Monoclinic Ba2Ag2Al2Ga3Sn from first principles

Ba2Ag2Al2Ga3Sn was modelled from BaAgInGa2 (Imm2) by replacing In by Al, then replacing 25% of the Ga by Sn in an ordered pattern.

Method
We optimised the atoms and lattice with plane-wave r2SCAN in VASP, keeping the symmetry. For comparison we relaxed it with PBEsol (VASP) and the machine-learned potential SevenNet-l3i5.

Computing times, on virtual CPUs of a shared AMD EPYC server
Method | k-points | One run
r2SCAN (VASP) | 8×7×8 | not given
r2SCAN (GPAW) | 8×7×8 | 10 min on 8 CPUs
PBEsol (VASP) | 8×7×8 | not given
SevenNet-l3i5 | n/a | under 1 s on 1 CPU
One run is the wall time to compute the 10-atom cell from scratch, at fixed geometry with those k-points, plus any analysis of its bands, orbitals and charges, which differs between methods.

The density of states is a broadened average over interpolated bands, and can be 20% or more from the value at the Fermi level itself.

Structure
The crystal is monoclinic, C2 (No. 5), with a = 6.443 Å, b = 11.572 Å, c = 6.431 Å, β = 90.3°. Its sites are Sn 2a (0, 0.3734, 0); Ga 2b (0, 0.8992, 1/2), 4c (0.278, 0.2484, 0.277); Ag 2b (0, 0.1305, 1/2), 2a (0, 0.6297, 0); Al 4c (0.223, 0.7501, 0.275); Ba 2a (0, 0.0090, 0), 2b (0, 0.4944, 1/2).

Properties
Property | Method and value
Formation energy (eV/atom) | r2SCAN gives −0.396, PBEsol gives −0.395, SevenNet-l3i5 gives −0.395
Volume per atom (Å³) | r2SCAN gives 23.97, PBEsol gives 23.18, SevenNet-l3i5 gives 24.71
Bulk modulus (GPa) | SevenNet-l3i5 gives 49
Density of states within 0.4 eV of E_F (states/eV per atom) | r2SCAN gives 0.37, PBEsol gives 0.40

It has no band gap in r2SCAN.

Stability
At 0 K, SevenNet-l3i5 finds no imaginary vibration in a supercell of 80 atoms. Its r2SCAN energy of mixing from BaAgAlGa2 and BaAgAlSn2 in the Imm2 structure is −15 meV/atom.